Ir2CoPt2Al5 (Amm2)

This crystal was derived from Ir2CoNi2Al5 (Amm2; itself made from NiAl by substitution) by replacing Ni by Pt.

How was it computed?
Structure relaxed by PBEsol in the program VASP. Relaxed separately: the machine-learned potential PET-OMat-S and r2SCAN (VASP).

Computing times, on virtual CPUs of a shared server
Method | k-points | One run
PBEsol (VASP) | 11×7×7 | 2.6 min on 6 CPUs
r2SCAN (VASP) | 11×7×7 | 4.6 min on 16 CPUs
PET-OMat-S | n/a | under 1 s on 1 CPU
One run is the wall time to compute the 10-atom cell from scratch, at fixed geometry with those k-points, plus any analysis of its bands, orbitals and charges, which differs between methods.

A machine-learned potential finds that this structure, once disturbed, distorts and gains at least 11 meV per atom. The density of states is a broadened average over interpolated bands, and can be 20% or more from the value at the Fermi level itself. Bulk Ir2CoPt2Al5 was computed with parallel spins. At its relaxed geometry under PBEsol, one antiparallel start ends about 30 meV per magnetic atom higher, and no other order was tried.

Where are the atoms?
data_Ir2CoPt2Al5
_symmetry_space_group_name_H-M 'Amm2'
_symmetry_Int_Tables_number 38
_cell_length_a 2.941
_cell_length_b 4.27
_cell_length_c 21.36
_cell_angle_alpha 90
_cell_angle_beta 90
_cell_angle_gamma 90
loop_
_atom_site_label
_atom_site_fract_x
_atom_site_fract_y
_atom_site_fract_z
Al1 0.5 0 0.901
Al2 0.5 0 0.2915
Al3 0.5 0 0.7021
Al4 0.5 0 0.1055
Al5 0.5 0 0.4997
Co1 0 0 0.1991
Pt1 0 0 0.3962
Pt2 0 0 0.6023
Ir1 0 0 0.0023
Ir2 0 0 0.8003

What is known of its stability?
At 0 K, PET-OMat-S finds it unstable against strain.

What does the calculation predict?
Method | Formation energy (eV/atom) | Spin moment per atom (μB) | Volume per atom (Å³) | Density of states at E_F (states/eV per atom)
PBEsol | −0.846 | 0.09 | 13.41 | 0.43
PET-OMat-S | −0.845 | n/a | 13.79 | n/a
r2SCAN | n/a | 0.17 | n/a | 0.28

It has no band gap in PBEsol.